Computed properties of WCrO6 (P4cc)

WCrO6 was built from WMoO6 (P4cc; itself made from WO3 by substitution) by replacing Mo by Cr.

How was it computed?
We optimised the atoms and lattice with plane-wave PBEsol in VASP, keeping the symmetry. For comparison we relaxed it with the machine-learned potential PET-OMAD-S.

Computing times, on virtual CPUs of a shared server
Method | k-points | One run
PBEsol (VASP) | 6×6×4 | 4.8 min on 2 CPUs
PET-OMAD-S | n/a | under 1 s on 1 CPU
One run is the wall time to compute the 16-atom cell from scratch, at fixed geometry with those k-points, plus any analysis of its bands, orbitals and charges, which differs between methods.

A machine-learned potential finds that this structure, once disturbed, distorts and gains at least 65 meV per atom. The properties listed below are for a state with no moment on Cr. Spin-orbit coupling is left out of the properties listed below, though the crystal holds W.

Where are the atoms?
The crystal is tetragonal, P4cc (No. 103), with a = 4.968 Å, c = 8.019 Å. Its sites are O 8d (0.304, 0.178, 0.250), 2a (0, 0, 0.007), 2b (1/2, 1/2, 0.006); Cr 2a (0, 0, 0.202); W 2b (1/2, 1/2, 0.286).

What is known of its stability?
At 0 K, PET-OMAD-S finds it unstable, with imaginary vibration at the zone centre (down to 181i cm⁻¹).

What does the calculation predict?
Property | PBEsol | PET-OMAD-S
Band gap (eV) | 0.02 | n/a
Formation energy (eV/atom) | −1.843 | n/a
Volume per atom (Å³) | 12.37 | 12.74

The PBEsol gap is so narrow that the bands may be crossed or inverted.